Relaxed structures: SrBi2O6

In SrBi2O6, a fraction x of the Bi atoms was replaced by Sb. Every composition used one cell of 9 atoms with 2 of these sites, and the atoms and the lattice relaxed.

SrBi2O6 (P-31m), relaxed in BLYP+D4 (our DFT code):
{"group": "P-31m", "cell": {"a": 5.662, "c": 5.247}, "sites": [["Bi", "2d", "1/3", "2/3", 0.5], ["O", "6k", 0, 0.3689, 0.725], ["Sr", "1a", 0, 0, 0]]}

SrBiSbO6 (P312), relaxed in BLYP+D4 (our DFT code):
{"group": "P312", "cell": {"a": 5.513, "c": 5.28}, "sites": [["Bi", "1f", "2/3", "1/3", 0.5], ["O", "6l", 0.0155, 0.3801, 0.7178], ["Sb", "1d", "1/3", "2/3", 0.5], ["Sr", "1a", 0, 0, 0]]}

SrBiSbO6 (P312), relaxed in PBEsol+D3(BJ) (SIESTA):
{"group": "P312", "cell": {"a": 5.5, "c": 5.258}, "sites": [["Bi", "1f", "2/3", "1/3", 0.5], ["O", "6l", 0.0154, 0.3823, 0.7229], ["Sb", "1d", "1/3", "2/3", 0.5], ["Sr", "1a", 0, 0, 0]]}

SrSb2O6 (P-31m), relaxed in BLYP+D4 (our DFT code):
{"group": "P-31m", "cell": {"a": 5.36, "c": 5.319}, "sites": [["O", "6k", 0, 0.376, 0.7111], ["Sb", "2d", "1/3", "2/3", 0.5], ["Sr", "1a", 0, 0, 0]]}
